Relaxed structures: TlGaSSe

The amount of Pb in TlGaSSe was varied, by putting it in place of one Ga atom in cells of 72, 32 and 16 atoms. In each cell the atoms and the lattice relaxed.

TlGaSSe (P-6m2), relaxed in rVV10:
{"group": "P-6m2", "cell": {"a": 3.932, "c": 16.228}, "sites": [["Ga", "2h", "1/3", "2/3", 0.4231], ["S", "2g", 0, 0, 0.3645], ["Se", "2h", "1/3", "2/3", 0.1813], ["Tl", "2i", "2/3", "1/3", 0.089]]}

Pb substituting for Ga in TlGaSSe (P-6m2), 5.56% Pb, relaxed in rVV10:
{"group": "P3m1", "cell": {"a": 11.886, "c": 16.169}, "sites": [["Ga", "1a", 0, 0, 0.6725], ["Ga", "1b", "1/3", "2/3", 0.4202], ["Ga", "1b", "1/3", "2/3", 0.5743], ["Ga", "1c", "2/3", "1/3", 0.4226], ["Ga", "1c", "2/3", "1/3", 0.577], ["Ga", "6e", 0.0054, 0.3406, 0.5747], ["Ga", "6e", 0.3373, 0.0035, 0.4204], ["Pb", "1a", 0, 0, 0.4526], ["S", "3d", 0.2201, 0.1101, 0.6248], ["S", "3d", 0.2217, 0.4434, 0.3645], ["S", "3d", 0.2236, 0.4473, 0.6351], ["S", "3d", 0.2386, 0.1193, 0.3619], ["S", "3d", 0.5551, 0.1102, 0.6353], ["S", "3d", 0.556, 0.112, 0.3637], ["Se", "1a", 0, 0, 0.1866], ["Se", "1a", 0, 0, 0.8258], ["Se", "1b", "1/3", "2/3", 0.1768], ["Se", "1b", "1/3", "2/3", 0.8149], ["Se", "1c", "2/3", "1/3", 0.1788], ["Se", "1c", "2/3", "1/3", 0.8164], ["Se", "6e", 0.332, 0.001, 0.8148], ["Se", "6e", 0.3375, 0.0007, 0.1804], ["Tl", "3d", 0.1097, 0.5549, 0.9052], ["Tl", "3d", 0.1109, 0.2218, 0.0947], ["Tl", "3d", 0.1113, 0.5557, 0.0846], ["Tl", "3d", 0.1181, 0.2362, 0.914], ["Tl", "3d", 0.4441, 0.222, 0.0876], ["Tl", "3d", 0.4444, 0.2222, 0.9084]]}

Pb substituting for Ga in TlGaSSe (P-6m2), 12.5% Pb, relaxed in rVV10:
{"group": "P3m1", "cell": {"a": 7.989, "c": 16.165}, "sites": [["Ga", "1a", 0, 0, 0.6693], ["Ga", "3d", 0.0117, 0.5058, 0.5707], ["Ga", "3d", 0.5045, 0.009, 0.4154], ["Pb", "1a", 0, 0, 0.453], ["S", "1b", "1/3", "2/3", 0.3646], ["S", "1b", "1/3", "2/3", 0.6336], ["S", "3d", 0.3313, 0.1657, 0.6252], ["S", "3d", 0.347, 0.1735, 0.3601], ["Se", "1a", 0, 0, 0.1813], ["Se", "1a", 0, 0, 0.8224], ["Se", "3d", 0, 0.5, 0.8112], ["Se", "3d", 0.5027, 0.0054, 0.1799], ["Tl", "1c", "2/3", "1/3", 0.0837], ["Tl", "1c", "2/3", "1/3", 0.9028], ["Tl", "3d", 0.167, 0.334, 0.0914], ["Tl", "3d", 0.176, 0.3521, 0.9092]]}

Pb substituting for Ga in TlGaSSe (P-6m2), 25% Pb, relaxed in rVV10:
16
Lattice="-2.0206 -3.4998 0 4.0412 0 0 0 0 32.4184" pbc="T T T"
Tl 0 0 1.227
Se 0 -2.333 2.669
S 2.021 -1.167 5.422
Pb 0 -2.333 6.816
Ga 0 -2.333 9.911
S 2.021 -1.167 10.667
Se 0 -2.333 13.467
Tl 0 0 14.917
Tl 0 0 17.826
Se 0 -2.333 19.256
S 2.021 -1.167 22.133
Ga 0 -2.333 23.027
Ga 0 -2.333 25.533
S 2.021 -1.167 26.423
Se 0 -2.333 29.31
Tl 0 0 30.743
